Relaxed structures: TaCu

The crystal structure of TaCu was changed from P63/mmc to CsCl type or CuPt type. The composition was held, and the atoms and the lattice relaxed within each structure's symmetry.

TaCu (Pm-3m), unstable to distortion according to a learned potential, relaxed in PBE (VASP):
{"group": "Pm-3m", "cell": {"a": 3.121}, "sites": [["Cu", "1b", 0.5, 0.5, 0.5], ["Ta", "1a", 0, 0, 0]]}
